Relaxed structures: Al4Sb3As

Biaxial strain was applied to Al4Sb3As in the (001) plane. Positive strain is tensile. The atoms and the rest of the lattice relaxed, so that the only stress is the imposed one.

Al4Sb3As (Amm2), -0.8% biaxial strain in the (001) plane, relaxed in PBE (VASP):
{"group": "Amm2", "cell": {"a": 4.288, "b": 8.574, "c": 12.301}, "sites": [["Al", "2a", 0, 0, 0.0003], ["Al", "2a", 0, 0, 0.4905], ["Al", "4e", 0.5, 0.2387, 0.2547], ["As", "2b", 0.5, 0, 0.3754], ["Sb", "2b", 0.5, 0, 0.874], ["Sb", "4d", 0, 0.249, 0.6251]]}

Al4Sb3As (Amm2), +0.8% biaxial strain in the (001) plane, relaxed in PBE (VASP):
{"group": "Amm2", "cell": {"a": 4.357, "b": 8.712, "c": 12.118}, "sites": [["Al", "2a", 0, 0, 0.491], ["Al", "2a", 0, 0, 0.9998], ["Al", "4e", 0.5, 0.2385, 0.2548], ["As", "2b", 0.5, 0, 0.3757], ["Sb", "2b", 0.5, 0, 0.8736], ["Sb", "4d", 0, 0.2497, 0.6252]]}

Al4Sb3As (Amm2), +1.6% biaxial strain in the (001) plane, relaxed in PBE (VASP):
{"group": "Amm2", "cell": {"a": 4.391, "b": 8.781, "c": 12.024}, "sites": [["Al", "2a", 0, 0, 0.4912], ["Al", "2a", 0, 0, 0.9996], ["Al", "4e", 0.5, 0.2384, 0.2548], ["As", "2b", 0.5, 0, 0.3759], ["Sb", "2b", 0.5, 0, 0.8734], ["Sb", "4d", 0, 0.25, 0.1252]]}

Al4Sb3As (Amm2), +1.6% biaxial strain in the (001) plane, other dimensions held, relaxed in PBE (VASP):
{"group": "Amm2", "cell": {"a": 4.391, "b": 8.781, "c": 12.21}, "sites": [["Al", "2a", 0, 0, 0.4912], ["Al", "2a", 0, 0, 0.9998], ["Al", "4e", 0.5, 0.2388, 0.2547], ["As", "2b", 0.5, 0, 0.3755], ["Sb", "2b", 0.5, 0, 0.8738], ["Sb", "4d", 0, 0.25, 0.6252]]}
